Relaxed structures: NiWO4

Biaxial strain was applied to NiWO4 in the (001) plane. Positive strain is tensile. The atoms and the rest of the lattice relaxed, so that the only stress is the imposed one.

NiWO4 (P2/c), -1.5% biaxial strain in the (001) plane, spin-polarized, relaxed in r2SCAN (VASP):
{"group": "P2/c", "cell": {"a": 4.517, "b": 5.578, "c": 4.976, "beta": 90.12}, "sites": [["Ni", "2f", 0.5, 0.3453, 0.25], ["O", "4g", 0.2237, 0.1105, 0.4311], ["O", "4g", 0.261, 0.3798, 0.9062], ["W", "2e", 0, 0.177, 0.75]]}

NiWO4 (P2/c), -1.5% biaxial strain in the (001) plane, spin-polarized, relaxed in PBE (VASP):
{"group": "P2/c", "cell": {"a": 4.545, "b": 5.627, "c": 5.02, "beta": 90.28}, "sites": [["Ni", "2f", 0.5, 0.3476, 0.25], ["O", "4g", 0.2232, 0.1115, 0.431], ["O", "4g", 0.2615, 0.3788, 0.9059], ["W", "2e", 0, 0.1749, 0.75]]}

NiWO4 (P2/c), -0.75% biaxial strain in the (001) plane, spin-polarized, relaxed in r2SCAN (VASP):
{"group": "P2/c", "cell": {"a": 4.552, "b": 5.621, "c": 4.947, "beta": 90.02}, "sites": [["Ni", "2f", 0.5, 0.3447, 0.25], ["O", "4g", 0.2226, 0.1098, 0.4304], ["O", "4g", 0.2605, 0.3792, 0.9056], ["W", "2e", 0, 0.1781, 0.75]]}

NiWO4 (P2/c), -0.75% biaxial strain in the (001) plane, spin-polarized, relaxed in PBE (VASP):
{"group": "P2/c", "cell": {"a": 4.58, "b": 5.67, "c": 4.992, "beta": 90.19}, "sites": [["Ni", "2f", 0.5, 0.3471, 0.25], ["O", "4g", 0.222, 0.1108, 0.4304], ["O", "4g", 0.261, 0.3782, 0.9054], ["W", "2e", 0, 0.176, 0.75]]}

NiWO4 (P2/c), +0.75% biaxial strain in the (001) plane, spin-polarized, relaxed in r2SCAN (VASP):
{"group": "P2/c", "cell": {"a": 4.621, "b": 5.706, "c": 4.892, "beta": 90.13}, "sites": [["Ni", "2f", 0.5, 0.3434, 0.25], ["O", "4g", 0.2202, 0.1087, 0.0707], ["O", "4g", 0.2594, 0.3778, 0.5952], ["W", "2e", 0, 0.1801, 0.75]]}

NiWO4 (P2/c), +0.75% biaxial strain in the (001) plane, spin-polarized, relaxed in PBE (VASP):
{"group": "P2/c", "cell": {"a": 4.649, "b": 5.756, "c": 4.938, "beta": 90.06}, "sites": [["Ni", "2f", 0.5, 0.3459, 0.25], ["O", "4g", 0.2196, 0.1095, 0.4294], ["O", "4g", 0.2598, 0.3767, 0.9048], ["W", "2e", 0, 0.1781, 0.75]]}

NiWO4 (P2/c), +1.5% biaxial strain in the (001) plane, spin-polarized, relaxed in r2SCAN (VASP):
{"group": "P2/c", "cell": {"a": 4.655, "b": 5.748, "c": 4.866, "beta": 90.18}, "sites": [["Ni", "2f", 0.5, 0.3429, 0.25], ["O", "4g", 0.2191, 0.1082, 0.0712], ["O", "4g", 0.2588, 0.377, 0.5955], ["W", "2e", 0, 0.1809, 0.75]]}

NiWO4 (P2/c), +1.5% biaxial strain in the (001) plane, spin-polarized, relaxed in PBE (VASP):
{"group": "P2/c", "cell": {"a": 4.683, "b": 5.798, "c": 4.912, "beta": 90.02}, "sites": [["Ni", "2f", 0.5, 0.3453, 0.25], ["O", "4g", 0.2184, 0.1088, 0.4291], ["O", "4g", 0.2592, 0.3758, 0.9046], ["W", "2e", 0, 0.179, 0.75]]}

NiWO4 (P2/c), +1.5% biaxial strain in the (001) plane, other dimensions held, spin-polarized, relaxed in r2SCAN (VASP):
{"group": "P2/c", "cell": {"a": 4.655, "b": 5.748, "c": 4.919, "beta": 90.06}, "sites": [["Ni", "2f", 0.5, 0.3436, 0.25], ["O", "4g", 0.2181, 0.1091, 0.0699], ["O", "4g", 0.259, 0.376, 0.5964], ["W", "2e", 0, 0.1796, 0.75]]}

NiWO4 (P2/c), +1.5% biaxial strain in the (001) plane, other dimensions held, spin-polarized, relaxed in PBE (VASP):
{"group": "P2/c", "cell": {"a": 4.684, "b": 5.798, "c": 4.965, "beta": 90.11}, "sites": [["Ni", "2f", 0.5, 0.3461, 0.25], ["O", "4g", 0.2173, 0.1098, 0.4304], ["O", "4g", 0.2593, 0.3749, 0.9036], ["W", "2e", 0, 0.1778, 0.75]]}
